Computed properties of MgZn3STe3 (Amm2)

The starting structure is that of ZnTe (F-43m), with 1/4 of the Zn replaced by Mg and 1/4 of the Te replaced by S in one ordered arrangement.

How was it computed?
r2SCAN: meta-GGA DFT (our DFT code), gave the structure
HSE06: hybrid DFT (VASP), relaxed for itself
PBEsol: plane-wave DFT (our DFT code), relaxed for itself

Computing times, on virtual CPUs of a shared AMD EPYC server
Method | k-points | One run
r2SCAN (our DFT code) | 6×4×4 | 66 s on 1 CPU
r2SCAN (GPAW) | 6×4×4 | not given
PBEsol (our DFT code) | 6×4×4 | 41 s on 1 CPU
LAK (VASP) | 6×4×4 | not given
PBEsol0 (VASP) | 3×2×2 | not given
HSE06 (VASP) | 4×2×2 | not given
One run is the wall time to compute the 8-atom cell from scratch, at fixed geometry with those k-points, plus any analysis of its bands, orbitals and charges, which differs between methods. Semilocal runs correct the energies, forces and stresses of HSE06 (VASP) for a coarse k-mesh, and a single run's time leaves them out.

Spin-orbit coupling is left out of the properties listed below, though the crystal holds Te. The formation energy's elemental references include the S8 molecule. The HSE06 k-mesh is coarse, which can put its gap about 0.1 eV off.

What does the calculation predict?
Property | r2SCAN | HSE06 | PBEsol
Band gap (eV) | 0.96 | 1.41 | 0.42
Formation energy (eV/atom) | −0.693 | −0.708 | −0.514
Volume per atom (Å³) | 27.41 | 27.71 | 26.83
Bulk modulus (GPa) | n/a | n/a | 49
Harmonic-mean electron mass (m_e) | 0.149 | n/a | 0.098

In r2SCAN the gap is direct; the valence edge is mainly Te p; the conduction edge is mainly Zn s. The hybrid PBEsol0 in the program VASP disagrees on the band gap, giving 2.03 eV.

What is known of its stability?
At 0 K, r2SCAN finds no imaginary vibration at the zone centre.

Where are the atoms?
data_MgZn3STe3
_symmetry_space_group_name_H-M 'Amm2'
_symmetry_Int_Tables_number 38
_cell_length_a 4.261
_cell_length_b 8.529
_cell_length_c 12.066
_cell_angle_alpha 90
_cell_angle_beta 90
_cell_angle_gamma 90
loop_
_atom_site_label
_atom_site_fract_x
_atom_site_fract_y
_atom_site_fract_z
Mg1 0 0 0.2499
S1 0.5 0 0.6251
Zn1 0 0 0.7363
Zn2 0.5 0.2703 0.0078
Te1 0 0.2574 0.3789
Te2 0.5 0 0.1152